Relaxed structures: LaAgSeSO8

Biaxial strain was applied to LaAgSeSO8 in the (0001) plane. Positive strain is tensile. The atoms and the rest of the lattice relaxed, so that the only stress is the imposed one.

LaAgSeSO8 (P3m1), unstable to distortion according to a learned potential, relaxed in HSE06 (VASP):
{"group": "P3m1", "cell": {"a": 5.375, "c": 7.676}, "sites": [["Ag", "1a", 0, 0, 0.994], ["La", "1a", 0, 0, 0.5061], ["O", "1b", "1/3", "2/3", 0.5235], ["O", "1c", "2/3", "1/3", 0.4962], ["O", "3d", 0.1656, 0.3312, 0.2456], ["O", "3d", 0.3673, 0.1837, 0.7487], ["S", "1c", "2/3", "1/3", 0.6884], ["Se", "1b", "1/3", "2/3", 0.3089]]}

LaAgSeSO8 (P3m1), unstable to distortion according to a learned potential, relaxed in PBEsol (GPAW):
{"group": "P3m1", "cell": {"a": 5.337, "c": 7.575}, "sites": [["Ag", "1a", 0, 0, 0.9941], ["La", "1a", 0, 0, 0.5057], ["O", "1b", "1/3", "2/3", 0.5265], ["O", "1c", "2/3", "1/3", 0.494], ["O", "3d", 0.1622, 0.3245, 0.2395], ["O", "3d", 0.3604, 0.1802, 0.7544], ["S", "1c", "2/3", "1/3", 0.6922], ["Se", "1b", "1/3", "2/3", 0.3057]]}

LaAgSeSO8 (P3m1), -2.4% biaxial strain in the (0001) plane, relaxed in HSE06 (VASP):
{"group": "P3m1", "cell": {"a": 5.246, "c": 7.857}, "sites": [["Ag", "1a", 0, 0, 0.9937], ["La", "1a", 0, 0, 0.5055], ["O", "1b", "1/3", "2/3", 0.5164], ["O", "1c", "2/3", "1/3", 0.5031], ["O", "3d", 0.1623, 0.3246, 0.2446], ["O", "3d", 0.3607, 0.1804, 0.75], ["S", "1c", "2/3", "1/3", 0.6918], ["Se", "1b", "1/3", "2/3", 0.3059]]}

LaAgSeSO8 (P3m1), -2.4% biaxial strain in the (0001) plane, relaxed in PBEsol (GPAW):
{"group": "P3m1", "cell": {"a": 5.209, "c": 7.766}, "sites": [["Ag", "1a", 0, 0, 0.994], ["La", "1a", 0, 0, 0.505], ["O", "1b", "1/3", "2/3", 0.5196], ["O", "1c", "2/3", "1/3", 0.5008], ["O", "3d", 0.1591, 0.3181, 0.2391], ["O", "3d", 0.3537, 0.1768, 0.755], ["S", "1c", "2/3", "1/3", 0.695], ["Se", "1b", "1/3", "2/3", 0.3032]]}

LaAgSeSO8 (P3m1), -2.4% biaxial strain in the (0001) plane, relaxed in r2SCAN (VASP):
{"group": "P3m1", "cell": {"a": 5.227, "c": 7.803}, "sites": [["Ag", "1a", 0, 0, 0.9932], ["La", "1a", 0, 0, 0.5053], ["O", "1b", "1/3", "2/3", 0.5178], ["O", "1c", "2/3", "1/3", 0.5029], ["O", "3d", 0.1608, 0.3215, 0.2405], ["O", "3d", 0.3579, 0.1789, 0.7536], ["S", "1c", "2/3", "1/3", 0.6947], ["Se", "1b", "1/3", "2/3", 0.3035]]}

LaAgSeSO8 (P3m1), -1.2% biaxial strain in the (0001) plane, relaxed in HSE06 (VASP):
{"group": "P3m1", "cell": {"a": 5.31, "c": 7.764}, "sites": [["Ag", "1a", 0, 0, 0.9938], ["La", "1a", 0, 0, 0.5057], ["O", "1b", "1/3", "2/3", 0.5199], ["O", "1c", "2/3", "1/3", 0.4998], ["O", "3d", 0.164, 0.3279, 0.245], ["O", "3d", 0.3641, 0.182, 0.7494], ["S", "1c", "2/3", "1/3", 0.6903], ["Se", "1b", "1/3", "2/3", 0.3073]]}

LaAgSeSO8 (P3m1), -1.2% biaxial strain in the (0001) plane, relaxed in PBEsol (GPAW):
{"group": "P3m1", "cell": {"a": 5.273, "c": 7.673}, "sites": [["Ag", "1a", 0, 0, 0.994], ["La", "1a", 0, 0, 0.5053], ["O", "1b", "1/3", "2/3", 0.5229], ["O", "1c", "2/3", "1/3", 0.4976], ["O", "3d", 0.1606, 0.3213, 0.2393], ["O", "3d", 0.357, 0.1785, 0.7547], ["S", "1c", "2/3", "1/3", 0.6937], ["Se", "1b", "1/3", "2/3", 0.3044]]}

LaAgSeSO8 (P3m1), -1.2% biaxial strain in the (0001) plane, relaxed in r2SCAN (VASP):
{"group": "P3m1", "cell": {"a": 5.292, "c": 7.71}, "sites": [["Ag", "1a", 0, 0, 0.9932], ["La", "1a", 0, 0, 0.5057], ["O", "1b", "1/3", "2/3", 0.5211], ["O", "1c", "2/3", "1/3", 0.4997], ["O", "3d", 0.1623, 0.3247, 0.2408], ["O", "3d", 0.3612, 0.1806, 0.7533], ["S", "1c", "2/3", "1/3", 0.6932], ["Se", "1b", "1/3", "2/3", 0.3047]]}

LaAgSeSO8 (P3m1), +1.2% biaxial strain in the (0001) plane, relaxed in HSE06 (VASP):
{"group": "P3m1", "cell": {"a": 5.439, "c": 7.584}, "sites": [["Ag", "1a", 0, 0, 0.9944], ["La", "1a", 0, 0, 0.5063], ["O", "1b", "1/3", "2/3", 0.5274], ["O", "1c", "2/3", "1/3", 0.4924], ["O", "3d", 0.1673, 0.3346, 0.2463], ["O", "3d", 0.3705, 0.1853, 0.7479], ["S", "1c", "2/3", "1/3", 0.6865], ["Se", "1b", "1/3", "2/3", 0.3107]]}

LaAgSeSO8 (P3m1), +1.2% biaxial strain in the (0001) plane, relaxed in PBEsol (GPAW):
{"group": "P3m1", "cell": {"a": 5.401, "c": 7.474}, "sites": [["Ag", "1a", 0, 0, 0.9942], ["La", "1a", 0, 0, 0.5061], ["O", "1b", "1/3", "2/3", 0.5303], ["O", "1c", "2/3", "1/3", 0.4903], ["O", "3d", 0.1639, 0.3277, 0.2398], ["O", "3d", 0.3637, 0.1818, 0.754], ["S", "1c", "2/3", "1/3", 0.6905], ["Se", "1b", "1/3", "2/3", 0.3071]]}

LaAgSeSO8 (P3m1), +1.2% biaxial strain in the (0001) plane, relaxed in r2SCAN (VASP):
{"group": "P3m1", "cell": {"a": 5.42, "c": 7.513}, "sites": [["Ag", "1a", 0, 0, 0.9933], ["La", "1a", 0, 0, 0.5062], ["O", "1b", "1/3", "2/3", 0.5285], ["O", "1c", "2/3", "1/3", 0.4925], ["O", "3d", 0.1656, 0.3312, 0.2413], ["O", "3d", 0.3677, 0.1839, 0.7526], ["S", "1c", "2/3", "1/3", 0.6901], ["Se", "1b", "1/3", "2/3", 0.3076]]}

LaAgSeSO8 (P3m1), +2.4% biaxial strain in the (0001) plane, relaxed in HSE06 (VASP):
{"group": "P3m1", "cell": {"a": 5.504, "c": 7.491}, "sites": [["Ag", "1a", 0, 0, 0.9948], ["La", "1a", 0, 0, 0.5066], ["O", "1b", "1/3", "2/3", 0.5315], ["O", "1c", "2/3", "1/3", 0.4884], ["O", "3d", 0.1689, 0.3379, 0.247], ["O", "3d", 0.3736, 0.1868, 0.7469], ["S", "1c", "2/3", "1/3", 0.6843], ["Se", "1b", "1/3", "2/3", 0.3127]]}

LaAgSeSO8 (P3m1), +2.4% biaxial strain in the (0001) plane, relaxed in PBEsol (GPAW):
{"group": "P3m1", "cell": {"a": 5.465, "c": 7.368}, "sites": [["Ag", "1a", 0, 0, 0.9944], ["La", "1a", 0, 0, 0.5065], ["O", "1b", "1/3", "2/3", 0.5345], ["O", "1c", "2/3", "1/3", 0.4862], ["O", "3d", 0.1655, 0.331, 0.24], ["O", "3d", 0.3669, 0.1834, 0.7537], ["S", "1c", "2/3", "1/3", 0.6888], ["Se", "1b", "1/3", "2/3", 0.3086]]}

LaAgSeSO8 (P3m1), +2.4% biaxial strain in the (0001) plane, relaxed in r2SCAN (VASP):
{"group": "P3m1", "cell": {"a": 5.484, "c": 7.408}, "sites": [["Ag", "1a", 0, 0, 0.9934], ["La", "1a", 0, 0, 0.5067], ["O", "1b", "1/3", "2/3", 0.5327], ["O", "1c", "2/3", "1/3", 0.4884], ["O", "3d", 0.1672, 0.3345, 0.2416], ["O", "3d", 0.3709, 0.1854, 0.7522], ["S", "1c", "2/3", "1/3", 0.6883], ["Se", "1b", "1/3", "2/3", 0.3091]]}

LaAgSeSO8 (P3m1), +2.4% biaxial strain in the (0001) plane, other dimensions held, relaxed in HSE06 (VASP):
{"group": "P3m1", "cell": {"a": 5.504, "c": 7.676}, "sites": [["Ag", "1a", 0, 0, 0.9972], ["La", "1a", 0, 0, 0.5066], ["O", "1b", "1/3", "2/3", 0.5276], ["O", "1c", "2/3", "1/3", 0.4912], ["O", "3d", 0.1687, 0.3374, 0.2502], ["O", "3d", 0.3733, 0.1866, 0.7435], ["S", "1c", "2/3", "1/3", 0.6826], ["Se", "1b", "1/3", "2/3", 0.3139]]}

LaAgSeSO8 (P3m1), +2.4% biaxial strain in the (0001) plane, other dimensions held, relaxed in PBEsol (GPAW):
{"group": "P3m1", "cell": {"a": 5.465, "c": 7.575}, "sites": [["Ag", "1a", 0, 0, 0.9966], ["La", "1a", 0, 0, 0.5065], ["O", "1b", "1/3", "2/3", 0.5292], ["O", "1c", "2/3", "1/3", 0.4901], ["O", "3d", 0.1651, 0.3302, 0.2434], ["O", "3d", 0.3663, 0.1831, 0.7501], ["S", "1c", "2/3", "1/3", 0.6875], ["Se", "1b", "1/3", "2/3", 0.3093]]}

LaAgSeSO8 (P3m1), +2.4% biaxial strain in the (0001) plane, other dimensions held, relaxed in r2SCAN (VASP):
{"group": "P3m1", "cell": {"a": 5.484, "c": 7.615}, "sites": [["Ag", "1a", 0, 0, 0.9955], ["La", "1a", 0, 0, 0.5066], ["O", "1b", "1/3", "2/3", 0.5276], ["O", "1c", "2/3", "1/3", 0.4923], ["O", "3d", 0.1669, 0.3337, 0.2449], ["O", "3d", 0.3703, 0.1851, 0.7488], ["S", "1c", "2/3", "1/3", 0.687], ["Se", "1b", "1/3", "2/3", 0.3099]]}
